TlHI2 (C2/c)

This crystal was built from CsHI2 (C2/c) by replacing Cs by Tl.

We optimised the atoms and lattice with plane-wave r2SCAN+rVV10 in our DFT code, keeping the symmetry. We then ran the hybrid HSE06 (VASP) on the result. For comparison we relaxed it with rVV10 (our DFT code).

Computing times, on virtual CPUs of a shared AMD EPYC server
Method | k-points | One run
r2SCAN+rVV10 (our DFT code) | 5×5×3 | 53 s on 1 CPU
r2SCAN+rVV10 (VASP) | 5×5×3 | not given
rVV10 (our DFT code) | 5×5×3 | 37 s on 1 CPU
LAK (VASP) | 5×5×3 | not given
TASK (VASP) | 5×5×3 | not given
DD-r2SCANH (VASP) | 3×3×2 | not given
HSE06 (VASP) | 3×3×2 | not given
HSE06+BSE (VASP) | 4×4×2 | not given
One run is the wall time to compute the 8-atom cell from scratch, at fixed geometry with those k-points, plus any analysis of its bands, orbitals and charges, which differs between methods. One run of DD-r2SCANH (VASP) leaves out the run for its permittivity. The time of a method with +BSE in its name includes its semilocal bands and screening, but not the run whose gap it borrows.

A machine-learned potential finds that this structure, once disturbed, distorts and gains at least 7 meV per atom. Spin-orbit coupling is left out of the properties listed below, though the crystal holds I and Tl. The formation energy's elemental references include the I2 molecule.

data_TlHI2
_symmetry_space_group_name_H-M 'C2/c'
_symmetry_Int_Tables_number 15
_cell_length_a 10.695
_cell_length_b 5.876
_cell_length_c 10.246
_cell_angle_alpha 90
_cell_angle_beta 115.03
_cell_angle_gamma 90
loop_
_atom_site_label
_atom_site_fract_x
_atom_site_fract_y
_atom_site_fract_z
H1 0 0 0
I1 0.1224 0.2296 0.618
Tl1 0.25 0.25 0

Property | r2SCAN+rVV10 | HSE06 | rVV10
Band gap (eV) | 3.40 | 3.88 | 2.74
Formation energy (eV/atom) | −0.491 | n/a | −0.487
Volume per atom (Å³) | 36.46 | n/a | 36.95
Bulk modulus (GPa) | n/a | n/a | 14

In r2SCAN+rVV10 the gap is indirect; the valence edge is mainly I p. LDA in the program VASP disagrees on the volume per atom, giving 33.26 Å³. Local-orbital LDA in the program SIESTA disagrees on the formation energy, giving −0.619 eV/atom. Excitons were added by the Bethe-Salpeter equation (HSE06+BSE, in VASP), on PBEsol bands moved rigidly to the gap of HSE06. The equation's k-mesh and limited bands can put its refractive index 5% off, or 10% near the absorption edge. HSE06's gap is often 1 to 3 eV too narrow in a wide-gap crystal, and about 1 eV in a thin film, which puts the excitons too low by as much, and an index up to 15% too high. In HSE06+BSE, the mean refractive index at 589 nm is 2.59.

At 0 K, r2SCAN+rVV10 finds it unstable, with imaginary vibration at the zone centre (down to 31i cm⁻¹), though local-orbital LDA in the program SIESTA finds no imaginary vibration at the zone centre.